Relaxed structures: Cd4Hg3S6Se

One point defect at a time was put into Cd4Hg3S6Se: Se-on-S antisite (site 1 of 6); Cd vacancy (site 2 of 4); Hg vacancy (next to 1 S and 3 Se). The perfect cell has 42 atoms. Its lattice was held, and the atoms relaxed.

Cd4Hg3S6Se (R3m), relaxed in r2SCAN+D3(BJ)-ATM:
{"group": "R3m", "cell": {"a": 4.181, "c": 71.636}, "sites": [["Cd", "3a", 0, 0, 0.1443], ["Cd", "3a", 0, 0, 0.2851], ["Cd", "3a", 0, 0, 0.5718], ["Cd", "3a", 0, 0, 0.9986], ["Hg", "3a", 0, 0, 0.4303], ["Hg", "3a", 0, 0, 0.7119], ["Hg", "3a", 0, 0, 0.8578], ["S", "3a", 0, 0, 0.1089], ["S", "3a", 0, 0, 0.2497], ["S", "3a", 0, 0, 0.5364], ["S", "3a", 0, 0, 0.6764], ["S", "3a", 0, 0, 0.8221], ["S", "3a", 0, 0, 0.9631], ["Se", "3a", 0, 0, 0.3933]]}

A neutral Se-on-S antisite (site 1 of 6) in Cd4Hg3S6Se (R3m), 42-atom cell, relaxed in r2SCAN:
42
Lattice="0 7.27 0 6.296 3.635 0 -2.0987 -1.2117 -23.9805" pbc="T T T"
S -0.013 0.007 -23.243
S 2.098 3.62 -23.243
S 4.21 7.277 -23.244
Hg -0.022 0.014 -20.693
Hg 2.1 3.609 -20.693
Hg 4.221 7.284 -20.694
Se 0.016 4.856 -19.651
Se 4.183 4.856 -19.651
Se 2.1 8.465 -19.651
Hg 0 4.846 -16.991
Hg 4.197 4.848 -16.991
Hg 2.099 8.481 -16.991
S 0.001 2.423 -16.145
S 4.197 2.424 -16.145
S 2.098 6.058 -16.141
Cd 0.002 2.422 -13.599
Cd 4.197 2.426 -13.599
Cd 2.096 6.057 -13.597
S -0.001 0 -12.801
S 2.099 3.634 -12.801
S 4.198 7.27 -12.812
Hg 4.198 7.27 -10.253
Hg 0 0 -10.236
Hg 2.099 3.634 -10.236
S -0.003 4.845 -9.394
S 4.197 4.85 -9.394
S 2.102 8.48 -9.394
Cd -0.008 4.842 -6.852
Cd 4.197 4.855 -6.852
Cd 2.106 8.477 -6.852
S 0.009 2.418 -6.048
S 4.197 2.434 -6.048
S 2.089 6.053 -6.048
Cd 0.063 2.387 -3.507
Cd 4.197 2.496 -3.507
Cd 2.035 6.022 -3.506
S 0 0 -2.639
S 2.098 3.635 -2.639
Se 4.197 7.27 -2.644
Cd 0 0 -0.087
Cd 2.098 3.635 -0.087
Cd 4.197 7.27 -0.003

A neutral Se-on-S antisite (site 1 of 6) in Cd4Hg3S6Se (R3m), 42-atom cell, relaxed in PBEsol:
42
Lattice="0 7.206 0 6.2406 3.603 0 -2.0802 -1.201 -23.7686" pbc="T T T"
S -0.013 0.007 -23.037
S 2.08 3.588 -23.037
S 4.173 7.213 -23.037
Hg -0.015 0.01 -20.517
Hg 2.081 3.585 -20.517
Hg 4.178 7.216 -20.518
Se 0.012 4.811 -19.468
Se 4.15 4.811 -19.468
Se 2.081 8.394 -19.468
Hg 0 4.804 -16.815
Hg 4.16 4.805 -16.815
Hg 2.081 8.406 -16.815
S 0.001 2.402 -16.003
S 4.161 2.403 -16.003
S 2.08 6.005 -15.999
Cd 0.002 2.401 -13.47
Cd 4.16 2.405 -13.47
Cd 2.078 6.004 -13.467
S -0.001 0 -12.688
S 2.08 3.602 -12.688
S 4.161 7.206 -12.698
Hg 4.161 7.206 -10.153
Hg 0 0 -10.138
Hg 2.08 3.603 -10.138
S -0.003 4.802 -9.317
S 4.16 4.808 -9.317
S 2.083 8.405 -9.317
Cd -0.007 4.8 -6.798
Cd 4.16 4.812 -6.798
Cd 2.087 8.403 -6.798
S 0.009 2.397 -6.001
S 4.16 2.412 -6.001
S 2.071 6 -6.001
Cd 0.065 2.364 -3.487
Cd 4.16 2.477 -3.487
Cd 2.015 5.967 -3.486
S 0 0 -2.619
S 2.08 3.603 -2.619
Se 4.16 7.206 -2.629
Cd 0 0 -0.097
Cd 2.08 3.603 -0.097
Cd 4.16 7.206 -0.017

A neutral Se-on-S antisite (site 1 of 6) in Cd4Hg3S6Se (R3m), 42-atom cell, relaxed in r2SCAN+D3(BJ)-ATM:
42
Lattice="0 7.2422 0 6.272 3.6211 0 -2.0907 -1.207 -23.8785" pbc="T T T"
S -0.014 0.007 -23.146
S 2.09 3.606 -23.146
S 4.194 7.25 -23.147
Hg -0.024 0.015 -20.607
Hg 2.092 3.592 -20.607
Hg 4.208 7.257 -20.609
Se 0.017 4.838 -19.566
Se 4.165 4.839 -19.566
Se 2.092 8.43 -19.566
Hg -0.001 4.828 -16.917
Hg 4.181 4.829 -16.917
Hg 2.091 8.449 -16.917
S 0.001 2.414 -16.076
S 4.181 2.415 -16.076
S 2.09 6.035 -16.071
Cd 0.003 2.412 -13.54
Cd 4.181 2.417 -13.54
Cd 2.088 6.034 -13.537
S 4.182 7.242 -12.759
S -0.001 0 -12.746
S 2.091 3.62 -12.746
Hg -0.001 0 -10.191
Hg 2.091 3.62 -10.191
Hg 4.182 7.243 -10.21
S -0.003 4.826 -9.354
S 4.181 4.832 -9.354
S 2.094 8.447 -9.354
Cd -0.008 4.824 -6.822
Cd 4.181 4.837 -6.822
Cd 2.098 8.445 -6.822
S 0.009 2.408 -6.024
S 4.181 2.425 -6.024
S 2.081 6.03 -6.023
Cd 0.063 2.378 -3.492
Cd 4.181 2.486 -3.492
Cd 2.028 5.999 -3.492
S 0 0 -2.629
S 2.09 3.621 -2.629
Se 4.181 7.242 -2.634
Cd 0 0 -0.088
Cd 2.091 3.621 -0.088
Cd 4.181 7.242 -0.002

A neutral Cd vacancy (site 2 of 4) in Cd4Hg3S6Se (R3m), 42-atom cell, spin-polarized, relaxed in r2SCAN:
41
Lattice="0 7.27 0 6.296 3.635 0 -2.0987 -1.2117 -23.9805" pbc="T T T"
S -0.003 -0.002 -23.302
S 2.099 3.639 -23.302
S 4.201 7.268 -23.302
Hg -0.003 -0.002 -20.803
Hg 2.098 3.637 -20.803
Hg 4.199 7.269 -20.803
Se 2.098 1.211 -19.68
Se 0 4.846 -19.675
Se 4.197 4.847 -19.675
Hg 2.1 1.212 -17.005
Hg 0 4.847 -16.997
Hg 4.198 4.846 -16.997
S 0.001 2.423 -16.138
S 4.197 2.423 -16.136
S 2.099 6.06 -16.138
Cd 0 2.423 -13.561
Cd 4.197 2.423 -13.558
Cd 2.099 6.059 -13.561
S 0 0 -12.768
S 2.098 3.636 -12.768
S 4.198 7.269 -12.768
Hg -0.002 -0.001 -10.158
Hg 2.101 3.634 -10.158
Hg 4.198 7.272 -10.158
S 2.099 1.212 -9.336
S -0.001 4.847 -9.336
S 4.197 4.846 -9.336
Cd 2.148 1.24 -6.722
Cd 4.197 4.789 -6.722
Cd -0.05 4.875 -6.722
S 0 2.423 -6.025
S 2.099 6.058 -6.025
S 4.197 2.423 -5.922
Cd 0.001 2.423 -3.436
Cd 2.099 6.059 -3.436
S -0.017 -0.01 -2.724
S 2.116 3.626 -2.724
S 4.198 7.289 -2.724
Cd -0.008 -0.005 -0.241
Cd 2.108 3.63 -0.241
Cd 4.198 7.28 -0.241

A neutral Cd vacancy (site 2 of 4) in Cd4Hg3S6Se (R3m), 42-atom cell, spin-polarized, relaxed in PBEsol:
41
Lattice="0 7.206 0 6.2406 3.603 0 -2.0802 -1.201 -23.7686" pbc="T T T"
S -0.001 -0.001 -23.109
S 2.08 3.603 -23.109
S 4.16 7.206 -23.109
Hg -0.003 -0.001 -20.632
Hg 2.081 3.604 -20.633
Hg 4.161 7.206 -20.633
Se 2.079 1.201 -19.512
Se 0 4.804 -19.507
Se 4.16 4.804 -19.507
Hg 2.081 1.202 -16.858
Hg 0 4.805 -16.852
Hg 4.161 4.804 -16.852
S 0.001 2.402 -15.998
S 4.16 2.402 -15.995
S 2.08 6.006 -15.998
Cd 0.001 2.402 -13.441
Cd 4.16 2.402 -13.437
Cd 2.081 6.006 -13.441
S 0.001 0.001 -12.646
S 2.08 3.604 -12.646
S 4.161 7.205 -12.646
Hg 0 0 -10.057
Hg 2.081 3.603 -10.057
Hg 4.161 7.206 -10.057
S 2.082 1.202 -9.243
S -0.002 4.805 -9.242
S 4.16 4.802 -9.242
Cd 2.14 1.236 -6.648
Cd 4.161 4.734 -6.646
Cd -0.06 4.839 -6.646
S 0 2.402 -5.963
S 2.08 6.005 -5.963
S 4.16 2.402 -5.817
Cd 0.003 2.401 -3.381
Cd 2.081 6.008 -3.381
S -0.047 -0.027 -2.724
S 2.126 3.579 -2.723
S 4.163 7.257 -2.723
Cd -0.003 -0.002 -0.265
Cd 2.081 3.601 -0.264
Cd 4.159 7.208 -0.264

A neutral Cd vacancy (site 2 of 4) in Cd4Hg3S6Se (R3m), 42-atom cell, spin-polarized, relaxed in r2SCAN+D3(BJ)-ATM:
41
Lattice="0 7.2422 0 6.272 3.6211 0 -2.0907 -1.207 -23.8785" pbc="T T T"
S -0.006 -0.003 -23.216
S 2.091 3.628 -23.217
S 4.188 7.239 -23.217
Hg -0.004 -0.002 -20.726
Hg 2.091 3.625 -20.727
Hg 4.185 7.24 -20.727
Se 2.091 1.207 -19.603
Se 0 4.828 -19.593
Se 4.181 4.828 -19.593
Hg 2.092 1.208 -16.939
Hg -0.001 4.829 -16.926
Hg 4.182 4.827 -16.926
S 0.002 2.413 -16.068
S 4.18 2.413 -16.063
S 2.091 6.037 -16.068
Cd 0.001 2.414 -13.499
Cd 4.181 2.414 -13.493
Cd 2.091 6.036 -13.499
S 0.001 0 -12.705
S 2.089 3.622 -12.705
S 4.182 7.24 -12.705
Hg 0.002 0.001 -10.103
Hg 2.088 3.623 -10.103
Hg 4.182 7.24 -10.103
S 2.094 1.209 -9.285
S -0.004 4.83 -9.284
S 4.181 4.823 -9.284
Cd 2.151 1.242 -6.677
Cd 4.181 4.758 -6.676
Cd -0.061 4.863 -6.676
S 0 2.414 -6.002
S 2.09 6.035 -6.002
S 4.18 2.414 -5.839
Cd 0.002 2.413 -3.416
Cd 2.091 6.037 -3.416
S -0.046 -0.026 -2.738
S 2.136 3.597 -2.738
S 4.183 7.293 -2.738
Cd -0.011 -0.006 -0.263
Cd 2.102 3.615 -0.263
Cd 4.181 7.256 -0.263

A neutral Hg vacancy (next to 1 S and 3 Se) in Cd4Hg3S6Se (R3m), 42-atom cell, relaxed in r2SCAN:
41
Lattice="0 7.27 0 6.296 3.635 0 -2.0987 -1.2117 -23.9805" pbc="T T T"
Cd -0.069 2.461 -23.946
Cd 2.164 6.096 -23.947
Cd 4.196 9.615 -23.946
S -0.002 -0.001 -23.189
S 2.097 3.634 -23.189
S 4.195 7.269 -23.075
Hg 2.101 3.639 -20.584
Hg 0.004 7.27 -20.584
Se -0.231 4.714 -19.808
Se 4.2 5.115 -19.809
Se 2.332 8.35 -19.809
Hg 2.057 1.237 -17.214
Hg 4.199 4.798 -17.214
Hg 0.045 4.873 -17.213
S -0.001 2.426 -16.238
S 2.104 6.061 -16.237
S 4.199 9.691 -16.238
Cd 0.008 2.421 -13.684
Cd 4.199 2.431 -13.684
Cd 2.094 6.056 -13.683
S 0.001 0.001 -12.832
S 2.1 3.636 -12.832
S 4.199 7.271 -12.849
Hg 0.001 0.001 -10.251
Hg 2.099 3.635 -10.251
Hg 4.198 7.271 -10.27
S -0.002 4.845 -9.371
S 4.198 4.85 -9.371
S 2.102 8.48 -9.371
Cd -0.003 4.845 -6.796
Cd 4.196 4.847 -6.796
Cd 2.098 8.48 -6.796
S -0.001 2.422 -5.967
S 4.196 2.423 -5.967
S 2.096 6.057 -5.967
Cd -0.002 2.426 -3.382
Cd 2.093 6.055 -3.382
Cd 4.198 9.69 -3.382
S -0.003 0.001 -2.564
S 2.099 3.632 -2.564
S 4.192 7.267 -2.566

A neutral Hg vacancy (next to 1 S and 3 Se) in Cd4Hg3S6Se (R3m), 42-atom cell, relaxed in PBEsol:
41
Lattice="0 7.206 0 6.2406 3.603 0 -2.0802 -1.201 -23.7686" pbc="T T T"
Cd -0.072 2.442 -23.725
Cd 2.149 6.045 -23.725
Cd 4.159 9.525 -23.725
S -0.001 -0.001 -22.979
S 2.079 3.602 -22.979
S 4.158 7.205 -22.827
Hg 2.082 3.607 -20.39
Hg 0.004 7.206 -20.39
Se -0.259 4.654 -19.647
Se 4.164 5.105 -19.648
Se 2.342 8.259 -19.648
Hg 2.051 1.219 -17.068
Hg 0.031 4.822 -17.067
Hg 4.161 4.77 -17.068
S 0.005 2.4 -16.107
S 4.161 2.407 -16.107
S 2.078 6.004 -16.107
Cd 0.007 2.399 -13.575
Cd 4.161 2.409 -13.575
Cd 2.076 6.002 -13.575
S 0.001 0.001 -12.722
S 2.081 3.604 -12.722
S 4.162 7.207 -12.739
Hg 0.001 0 -10.165
Hg 2.081 3.603 -10.165
Hg 4.161 7.207 -10.181
S -0.002 4.803 -9.29
S 4.161 4.807 -9.29
S 2.083 8.406 -9.29
Cd -0.002 4.803 -6.737
Cd 4.159 4.804 -6.737
Cd 2.08 8.406 -6.737
S -0.001 2.401 -5.91
S 4.159 2.402 -5.91
S 2.079 6.004 -5.91
Cd -0.002 2.403 -3.347
Cd 2.076 6.003 -3.347
Cd 4.161 9.606 -3.347
S -0.002 0 -2.532
S 2.079 3.602 -2.532
S 4.158 7.205 -2.533

A neutral Hg vacancy (next to 1 S and 3 Se) in Cd4Hg3S6Se (R3m), 42-atom cell, relaxed in r2SCAN+D3(BJ)-ATM:
41
Lattice="0 7.2422 0 6.272 3.6211 0 -2.0907 -1.207 -23.8785" pbc="T T T"
Cd -0.073 2.455 -23.833
Cd 2.161 6.076 -23.834
Cd 4.18 9.572 -23.833
S -0.001 -0.001 -23.09
S 2.089 3.62 -23.09
S 4.179 7.241 -22.939
Hg 2.092 3.625 -20.489
Hg 0.004 7.242 -20.489
Se -0.25 4.684 -19.741
Se 4.184 5.119 -19.742
Se 2.344 8.307 -19.742
Hg 2.051 1.231 -17.155
Hg 4.182 4.782 -17.155
Hg 0.042 4.852 -17.154
S 0.001 2.415 -16.178
S 4.182 2.414 -16.178
S 2.093 6.036 -16.178
Cd 0.008 2.411 -13.633
Cd 4.183 2.423 -13.633
Cd 2.085 6.032 -13.633
S 0.001 0.001 -12.781
S 2.092 3.622 -12.781
S 4.183 7.243 -12.801
Hg 0.001 0 -10.21
Hg 2.091 3.621 -10.21
Hg 4.182 7.243 -10.231
S -0.003 4.827 -9.329
S 4.182 4.832 -9.33
S 2.094 8.448 -9.33
Cd -0.003 4.827 -6.764
Cd 4.18 4.829 -6.765
Cd 2.091 8.448 -6.765
S 0 2.412 -5.936
S 4.18 2.415 -5.936
S 2.089 6.034 -5.936
Cd -0.002 2.415 -3.36
Cd 2.087 6.033 -3.36
Cd 4.181 9.655 -3.36
S -0.002 -0.001 -2.544
S 2.089 3.62 -2.544
S 4.179 7.241 -2.545
